Relaxed structures: WReO6

Biaxial strain was applied to a sheet of WReO6 in its plane. Positive strain is tensile. Only the atoms relaxed in the strained cells.

A sheet of WReO6, relaxed in PBE:
8
Lattice="3.7426 0 0 0 3.7782 0 0 0 19.3787" pbc="T T F"
O 1.871 0 6.479
W 1.871 0 8.172
O 1.871 1.889 8.456
O 0 0 8.8
O 1.871 0 10.687
O 0 1.889 11.002
Re 0 0 11.145
O 0 0 12.836

A sheet of WReO6, +1.2% biaxial strain in its plane, relaxed in PBE:
8
Lattice="3.7875 0 0 0 3.8236 0 0 0 19.3787" pbc="T T F"
O 1.894 0 6.513
W 1.894 0 8.205
O 1.894 1.912 8.461
O 0 0 8.809
O 1.894 0 10.685
O 0 1.912 10.979
Re 0 0 11.118
O 0 0 12.807

A sheet of WReO6, +2.4% biaxial strain in its plane, relaxed in PBE:
8
Lattice="3.8324 0 0 0 3.8689 0 0 0 19.3787" pbc="T T F"
O 1.916 0 6.544
W 1.916 0 8.235
O 1.916 1.934 8.468
O 0 0 8.815
O 1.916 0 10.682
O 0 1.934 10.959
Re 0 0 11.094
O 0 0 12.781

A sheet of WReO6, +4.8% biaxial strain in its plane, relaxed in PBE:
8
Lattice="3.9222 0 0 0 3.9596 0 0 0 19.3787" pbc="T T F"
O 1.961 0 6.597
W 1.961 0 8.287
O 1.961 1.98 8.485
O 0 0 8.824
O 1.961 0 10.671
O 0 1.98 10.925
Re 0 0 11.052
O 0 0 12.737
